Computed properties of Zr4Al2CO (P-31m)

Zr4Al2CO was built from Zr4Al2CO (P-3m1; itself made from Ti2AlN by substitution) by rearranging the C and O atoms into a pattern of space group P-31m.

How was it computed?
Structure relaxed by PBEsol in the program VASP. Relaxed separately: the machine-learned potential MACE-MPA-0.

Computing times, on virtual CPUs of a shared server
Method | k-points | One run
PBEsol (VASP) | 7×7×2 | 2.7 min on 6 CPUs
MACE-MPA-0 | n/a | 1 s on 1 CPU
One run is the wall time to compute the 24-atom cell from scratch, at fixed geometry with those k-points, plus any analysis of its bands, orbitals and charges, which differs between methods.

The density of states is a broadened average over interpolated bands, and can be 20% or more from the value at the Fermi level itself. The formation energy's elemental references include diamond-cubic C.

Where are the atoms?
data_Zr4Al2CO
_symmetry_space_group_name_H-M 'P-31m'
_symmetry_Int_Tables_number 162
_cell_length_a 5.613
_cell_length_b 5.613
_cell_length_c 14.374
_cell_angle_alpha 90
_cell_angle_beta 90
_cell_angle_gamma 120
loop_
_atom_site_label
_atom_site_fract_x
_atom_site_fract_y
_atom_site_fract_z
C1 0.3333 0.6667 0.5
O1 0 0 0.5
O2 0.3333 0.6667 0
C2 0 0 0
Al1 0 0.3317 0.2493
Zr1 0 0.6688 0.0899
Zr2 0 0.3352 0.5894

What does the calculation predict?
Formation energy (eV/atom): PBEsol gives −1.152, MACE-MPA-0 gives −1.061
Volume per atom (Å³): PBEsol gives 16.34, MACE-MPA-0 gives 16.85
Bulk modulus (GPa): MACE-MPA-0 gives 123
Density of states within 0.4 eV of E_F (states/eV per atom): PBEsol gives 0.40

It has no band gap in PBEsol, and the states at the Fermi level are mainly Zr d.

What is known of its stability?
At 0 K, MACE-MPA-0 finds no imaginary vibration at the zone centre.